Relaxed structures: In2Si2O7

In In2Si2O7, every In atom was replaced by Al or Ga. Each began in the structure of In2Si2O7, and the atoms and the lattice relaxed within its symmetry.

In2Si2O7 (C2/m), relaxed in TM (VASP):
{"group": "C2/m", "cell": {"a": 6.682, "b": 8.654, "c": 4.716, "beta": 102.44}, "sites": [["In", "4g", 0, 0.3063, 0], ["O", "2c", 0, 0, 0.5], ["O", "4i", 0.1095, 0.5, 0.2814], ["O", "8j", 0.237, 0.1568, 0.2208], ["Si", "4i", 0.2216, 0, 0.4118]]}

In2Si2O7 (C2/m), relaxed in PBEsol+D3 (SIESTA):
{"group": "C2/m", "cell": {"a": 6.649, "b": 8.614, "c": 4.715, "beta": 102.17}, "sites": [["In", "4g", 0, 0.305, 0], ["O", "2c", 0, 0, 0.5], ["O", "4i", 0.1062, 0.5, 0.2799], ["O", "8j", 0.2393, 0.1591, 0.2238], ["Si", "4i", 0.2244, 0, 0.4127]]}

Al2Si2O7 (C2/m), relaxed in TM (VASP):
{"group": "C2/m", "cell": {"a": 5.88, "b": 8.071, "c": 4.634, "beta": 102.29}, "sites": [["Al", "4g", 0, 0.3126, 0], ["O", "2c", 0, 0, 0.5], ["O", "4i", 0.0818, 0.5, 0.2672], ["O", "8j", 0.2336, 0.1719, 0.2036], ["Si", "4i", 0.2416, 0, 0.3973]]}

Al2Si2O7 (C2/m), relaxed in PBEsol+D3 (SIESTA):
{"group": "C2/m", "cell": {"a": 5.804, "b": 8.123, "c": 4.63, "beta": 101.29}, "sites": [["Al", "4g", 0, 0.311, 0], ["O", "2c", 0, 0, 0.5], ["O", "4i", 0.0782, 0.5, 0.2679], ["O", "8j", 0.2346, 0.1732, 0.2047], ["Si", "4i", 0.2464, 0, 0.3944]]}

Ga2Si2O7 (C2/m), unstable to distortion according to a learned potential, relaxed in TM (VASP):
{"group": "C2/m", "cell": {"a": 6.251, "b": 8.145, "c": 4.676, "beta": 104.18}, "sites": [["Ga", "4g", 0, 0.3102, 0], ["O", "2c", 0, 0, 0.5], ["O", "4i", 0.0906, 0.5, 0.2715], ["O", "8j", 0.234, 0.1676, 0.2106], ["Si", "4i", 0.2288, 0, 0.4046]]}

Ga2Si2O7 (C2/m), unstable to distortion according to a learned potential, relaxed in PBEsol+D3 (SIESTA):
{"group": "C2/m", "cell": {"a": 6.064, "b": 8.23, "c": 4.672, "beta": 102.16}, "sites": [["Ga", "4g", 0, 0.3087, 0], ["O", "2c", 0, 0, 0.5], ["O", "4i", 0.0839, 0.5, 0.2722], ["O", "8j", 0.2372, 0.1698, 0.212], ["Si", "4i", 0.2391, 0, 0.4018]]}

Ga2Si2O7 (C2/m), held on the lattice of In2Si2O7, relaxed in HSE06 (VASP):
{"group": "C2/m", "cell": {"a": 6.638, "b": 8.652, "c": 4.717, "beta": 102.9}, "sites": [["Ga", "4g", 0, 0.3142, 0], ["O", "2c", 0, 0, 0.5], ["O", "4i", 0.104, 0.5, 0.2765], ["O", "8j", 0.2256, 0.1588, 0.2036], ["Si", "4i", 0.2183, 0, 0.4027]]}

Ga2Si2O7 (C2/m), held on the lattice of In2Si2O7, relaxed in r2SCAN (VASP):
{"group": "C2/m", "cell": {"a": 6.657, "b": 8.648, "c": 4.716, "beta": 102.8}, "sites": [["Ga", "4g", 0, 0.3143, 0], ["O", "2c", 0, 0, 0.5], ["O", "4i", 0.1041, 0.5, 0.2758], ["O", "8j", 0.2266, 0.1592, 0.2045], ["Si", "4i", 0.2184, 0, 0.4036]]}

Ga2Si2O7 (C2/m), held on the lattice of In2Si2O7, relaxed in TM (VASP):
{"group": "C2/m", "cell": {"a": 6.683, "b": 8.65, "c": 4.714, "beta": 102.43}, "sites": [["Ga", "4g", 0, 0.3121, 0], ["O", "2c", 0, 0, 0.5], ["O", "4i", 0.1031, 0.5, 0.275], ["O", "8j", 0.2288, 0.1601, 0.2056], ["Si", "4i", 0.2203, 0, 0.4053]]}

Ga2Si2O7 (C2/m), held on the lattice of In2Si2O7, relaxed in PBEsol+D3 (SIESTA):
{"group": "C2/m", "cell": {"a": 6.649, "b": 8.614, "c": 4.715, "beta": 102.16}, "sites": [["Ga", "4g", 0, 0.3126, 0], ["O", "2c", 0, 0, 0.5], ["O", "4i", 0.0998, 0.5, 0.2741], ["O", "8j", 0.2318, 0.1619, 0.2062], ["Si", "4i", 0.2233, 0, 0.4048]]}
